Mo3Ni2P (Fd-3m)

The starting structure is that of Nb3Co2Si (Fd-3m), with Co replaced by Ni, Nb replaced by Mo, and Si replaced by P.

Method
VASP relaxed the atoms and the lattice in PBE, with PBE PAW potentials (P, Ni_pv, Mo_pv), a 520 eV cutoff, Gaussian smearing of 0.1 eV and 4×4×4 k-points along the computed cell's own vectors. The spins are collinear and spin–orbit coupling is left out, so no moment has an orbital part. An atom's moment is the part within a sphere round it, so the atoms' moments needn't add up to the cell's.

Computing times, on virtual CPUs of a shared Intel Xeon server
Method | k-points | Work | Runs | Total CPU time
PBE (VASP) | 4×4×4 | 1 cell of 24 atoms, relaxed | 4 | 2.7 h
A total includes any relaxation, mostly from another method's geometry, and further runs for band edges, spin states, other properties or references, whose cells and meshes can differ.

The PBE formation energy is against the pure elements, each relaxed by the same method, and has no fitted corrections. In a test on known compounds, such values lay typically 0.05 eV per atom from measured enthalpies, and over 0.18 in one case of ten. It doesn't show whether the crystal is stable against other compounds.

Results
Net spin moment of the 24-atom cell: PBE gives 0.00 μB
Formation energy: PBE gives −0.247 eV/atom
Volume: PBE gives 13.05 Å³ per atom

In PBE the state given has no atom with a moment of 0.1 μB or more, and no gap or one of under 0.1 eV. Its spins started with sizes of 1.5 μB on Ni. The crystal was first relaxed from a start with parallel spins, and two other patterns of signs were then tried at that geometry. Both ended with much the same moments as the first. An order that wasn't tried may lie lower. The relaxation kept the symmetry of the atoms and their starting spins. Any distortions of under 0.02 Å were then averaged out.

Structure
The crystal is cubic (Fd-3m). Its 24-atom cell in fractional coordinates:
a, b, c = 7.622, 7.622, 7.622 Å; α, β, γ = 60°, 60°, 60°
P 0.625 0.125 0.625
P 0.625 0.625 0.125
P 0.125 0.625 0.625
P 0.625 0.625 0.625
Ni 0.4198 0.7407 0.4198
Ni 0.8302 0.8302 0.5093
Ni 0.5093 0.8302 0.8302
Ni 0.8302 0.8302 0.8302
Ni 0.7407 0.4198 0.4198
Ni 0.4198 0.4198 0.4198
Ni 0.4198 0.4198 0.7407
Ni 0.8302 0.5093 0.8302
Mo 0.4318 0.4318 0.0682
Mo 0.1818 0.8182 0.8182
Mo 0.8182 0.1818 0.1818
Mo 0.1818 0.1818 0.8182
Mo 0.1818 0.8182 0.1818
Mo 0.8182 0.1818 0.8182
Mo 0.0682 0.4318 0.0682
Mo 0.0682 0.4318 0.4318
Mo 0.4318 0.0682 0.0682
Mo 0.4318 0.0682 0.4318
Mo 0.8182 0.8182 0.1818
Mo 0.0682 0.0682 0.4318

Spin moments in μB, in the same order of atoms:
PBE: 0.00 0.00 0.00 0.00 0.00 0.00 0.00 0.00 0.00 0.00 0.00 0.00 0.00 0.00 0.00 0.00 0.00 0.00 0.00 0.00 0.00 0.00 0.00 0.00